Relaxed structures: MnNi3

In MnNi3, one Ni atom in 24 was replaced by Fe, Cu or Pt. All runs used one cell of 32 atoms, in which the atoms and the lattice relaxed.

MnNi3 (Pm-3m), spin-polarized, relaxed in HSE06:
{"group": "Pm-3m", "cell": {"a": 3.591}, "sites": [["Mn", "1a", 0, 0, 0], ["Ni", "3c", 0, 0.5, 0.5]]}

Fe substituting for Ni in MnNi3 (Pm-3m), 1 in 24, spin-polarized, relaxed in r2SCAN:
{"group": "P4/mmm", "cell": {"a": 7.164, "c": 7.012}, "sites": [["Fe", "1a", 0, 0, 0], ["Mn", "4j", 0.2574, 0.2574, 0], ["Mn", "4k", 0.2485, 0.2485, 0.5], ["Ni", "1b", 0, 0, 0.5], ["Ni", "1c", 0.5, 0.5, 0], ["Ni", "1d", 0.5, 0.5, 0.5], ["Ni", "2e", 0, 0.5, 0.5], ["Ni", "2f", 0, 0.5, 0], ["Ni", "8s", 0, 0.2508, 0.2463], ["Ni", "8t", 0.2499, 0.5, 0.2528]]}

Fe substituting for Ni in MnNi3 (Pm-3m), 1 in 24, spin-polarized, relaxed in PBEsol:
{"group": "P4/mmm", "cell": {"a": 7.021, "c": 6.999}, "sites": [["Fe", "1a", 0, 0, 0], ["Mn", "4j", 0.2517, 0.2517, 0], ["Mn", "4k", 0.2499, 0.2499, 0.5], ["Ni", "1b", 0, 0, 0.5], ["Ni", "1c", 0.5, 0.5, 0], ["Ni", "1d", 0.5, 0.5, 0.5], ["Ni", "2e", 0, 0.5, 0.5], ["Ni", "2f", 0, 0.5, 0], ["Ni", "8s", 0, 0.2507, 0.2486], ["Ni", "8t", 0.2499, 0.5, 0.2503]]}

Fe substituting for Ni in MnNi3 (Pm-3m), 1 in 24, spin-polarized, relaxed in HSE06:
{"group": "P4/mmm", "cell": {"a": 7.257, "c": 7.102}, "sites": [["Fe", "1a", 0, 0, 0], ["Mn", "4j", 0.2595, 0.2595, 0], ["Mn", "4k", 0.2475, 0.2475, 0.5], ["Ni", "1b", 0, 0, 0.5], ["Ni", "1c", 0.5, 0.5, 0], ["Ni", "1d", 0.5, 0.5, 0.5], ["Ni", "2e", 0, 0.5, 0.5], ["Ni", "2f", 0, 0.5, 0], ["Ni", "8s", 0, 0.2495, 0.2449], ["Ni", "8t", 0.2501, 0.5, 0.2542]]}

Cu substituting for Ni in MnNi3 (Pm-3m), 1 in 24, spin-polarized, relaxed in r2SCAN:
{"group": "P4/mmm", "cell": {"a": 7.116, "c": 7.082}, "sites": [["Cu", "1a", 0, 0, 0], ["Mn", "4j", 0.2523, 0.2523, 0], ["Mn", "4k", 0.2499, 0.2499, 0.5], ["Ni", "1b", 0, 0, 0.5], ["Ni", "1c", 0.5, 0.5, 0], ["Ni", "1d", 0.5, 0.5, 0.5], ["Ni", "2e", 0, 0.5, 0.5], ["Ni", "2f", 0, 0.5, 0], ["Ni", "8s", 0, 0.2506, 0.2504], ["Ni", "8t", 0.2504, 0.5, 0.2505]]}

Cu substituting for Ni in MnNi3 (Pm-3m), 1 in 24, spin-polarized, relaxed in PBEsol:
{"group": "P4/mmm", "cell": {"a": 7.033, "c": 6.987}, "sites": [["Cu", "1a", 0, 0, 0], ["Mn", "4j", 0.2524, 0.2524, 0], ["Mn", "4k", 0.25, 0.25, 0.5], ["Ni", "1b", 0, 0, 0.5], ["Ni", "1c", 0.5, 0.5, 0], ["Ni", "1d", 0.5, 0.5, 0.5], ["Ni", "2e", 0, 0.5, 0.5], ["Ni", "2f", 0, 0.5, 0], ["Ni", "8s", 0, 0.2507, 0.2506], ["Ni", "8t", 0.2502, 0.5, 0.2506]]}

Cu substituting for Ni in MnNi3 (Pm-3m), 1 in 24, spin-polarized, relaxed in HSE06:
{"group": "P4/mmm", "cell": {"a": 7.206, "c": 7.184}, "sites": [["Cu", "1a", 0, 0, 0], ["Mn", "4j", 0.2535, 0.2535, 0], ["Mn", "4k", 0.2499, 0.2499, 0.5], ["Ni", "1b", 0, 0, 0.5], ["Ni", "1c", 0.5, 0.5, 0], ["Ni", "1d", 0.5, 0.5, 0.5], ["Ni", "2e", 0, 0.5, 0.5], ["Ni", "2f", 0, 0.5, 0], ["Ni", "8s", 0, 0.2502, 0.25], ["Ni", "8t", 0.2502, 0.5, 0.2507]]}

Pt substituting for Ni in MnNi3 (Pm-3m), 1 in 24, spin-polarized, relaxed in r2SCAN:
{"group": "P4/mmm", "cell": {"a": 7.138, "c": 7.125}, "sites": [["Mn", "4j", 0.2552, 0.2552, 0], ["Mn", "4k", 0.2506, 0.2506, 0.5], ["Ni", "1b", 0, 0, 0.5], ["Ni", "1c", 0.5, 0.5, 0], ["Ni", "1d", 0.5, 0.5, 0.5], ["Ni", "2e", 0, 0.5, 0.5], ["Ni", "2f", 0, 0.5, 0], ["Ni", "8s", 0, 0.2543, 0.2542], ["Ni", "8t", 0.2507, 0.5, 0.2514], ["Pt", "1a", 0, 0, 0]]}

Pt substituting for Ni in MnNi3 (Pm-3m), 1 in 24, spin-polarized, relaxed in PBEsol:
{"group": "P4/mmm", "cell": {"a": 7.046, "c": 7.051}, "sites": [["Mn", "4j", 0.2551, 0.2551, 0], ["Mn", "4k", 0.2506, 0.2506, 0.5], ["Ni", "1b", 0, 0, 0.5], ["Ni", "1c", 0.5, 0.5, 0], ["Ni", "1d", 0.5, 0.5, 0.5], ["Ni", "2e", 0, 0.5, 0.5], ["Ni", "2f", 0, 0.5, 0], ["Ni", "8s", 0, 0.2542, 0.2545], ["Ni", "8t", 0.2508, 0.5, 0.2512], ["Pt", "1a", 0, 0, 0]]}

Pt substituting for Ni in MnNi3 (Pm-3m), 1 in 24, spin-polarized, relaxed in HSE06:
{"group": "P4/mmm", "cell": {"a": 7.229, "c": 7.207}, "sites": [["Mn", "4j", 0.2551, 0.2551, 0], ["Mn", "4k", 0.2509, 0.2509, 0.5], ["Ni", "1b", 0, 0, 0.5], ["Ni", "1c", 0.5, 0.5, 0], ["Ni", "1d", 0.5, 0.5, 0.5], ["Ni", "2e", 0, 0.5, 0.5], ["Ni", "2f", 0, 0.5, 0], ["Ni", "8s", 0, 0.2538, 0.2538], ["Ni", "8t", 0.2505, 0.5, 0.2512], ["Pt", "1a", 0, 0, 0]]}
